Magnetic moments of Mg15Tb6Fe8Ge (Fm-3m)

The starting structure is that of Mg23La6Si (Fm-3m), with La replaced by Tb, the Mg on one of its sites replaced by Fe, and Si replaced by Ge.

Method
VASP relaxed the atoms and the lattice in PBE, with PBE PAW potentials (Mg, Fe_pv, Ge_d, Tb_3), a 520 eV cutoff, Gaussian smearing of 0.1 eV and 4×4×4 k-points along the computed cell's own vectors. The spins are collinear and spin–orbit coupling is left out, so no moment has an orbital part. An atom's moment is the part within a sphere round it, so the atoms' moments needn't add up to the cell's. In a test, such moments on V to Ni lay typically 0.2 to 0.4 μB from measured ordered moments. In a test, a search of spin orders like the one below ended with antiparallel spins for three in four known antiferromagnets, and with parallel ones for seven in eight ferromagnets.

Computing times, on virtual CPUs of a shared Intel Xeon server
Method | k-points | Work | Runs | Total CPU time
PBE (VASP) | 4×4×4 | 1 cell of 30 atoms, relaxed | 6 | 6.8 h
A total includes any relaxation, mostly from another method's geometry, and further runs for band edges, spin states, other properties or references, whose cells and meshes can differ.

A machine-learned potential finds that the relaxed structure, once disturbed, distorts and gains about 41 meV per atom or more. The 4f electrons of Tb are frozen in the core, as in Tb³⁺, so no computed moment includes theirs. By Hund's rules the free ion has 9 μB, from spin and orbit together, and a crystal's field can lower that. The PBE formation energy is against the pure elements, each relaxed by the same method, and has no fitted corrections. In a test on known compounds, such values lay typically 0.05 eV per atom from measured enthalpies, and over 0.18 in one case of ten.

Structure
The crystal is cubic, Fm-3m (No. 225), with a = 13.496 Å. These and the sites are of the conventional cell, and the computed one has 30 atoms.

Element | Site | Position | Spin moment in PBE, without the 4f electrons of Tb (μB)
Mg | 24d | 0, 1/4, 1/4 | −0.02
Mg | 32f | 0.1705, 0.1705, 0.1705 | −0.02
Mg | 4b | 0, 0, 1/2 | −0.02
Fe | 32f | 0.1148, 0.1148, 0.3852 | 2.59
Ge | 4a | 0, 0, 0 | −0.04
Tb | 24e | 0, 0, 0.2292 | −0.16

Results
Net spin moment of the 30-atom cell, without the 4f electrons of Tb: PBE gives 18.10 μB
Formation energy: PBE gives 0.156 eV/atom
Volume: PBE gives 20.48 Å³ per atom

In PBE the state given has parallel spins, and no gap or one of under 0.1 eV. Its spins started with sizes of 3 μB on Fe. The crystal was first relaxed from a start with parallel spins, and two other patterns of signs were then tried at that geometry. The first state is the one given. The nearest other had antiparallel spins that don't cancel, with a net moment of 14.12 μB for this cell, and lay 23 meV per atom of Fe above it. An order that wasn't tried may lie lower. The relaxation kept the symmetry of the atoms and their starting spins. Any distortions of under 0.02 Å were then averaged out.

As the formation energy is positive, the crystal is unstable against its elements in this method.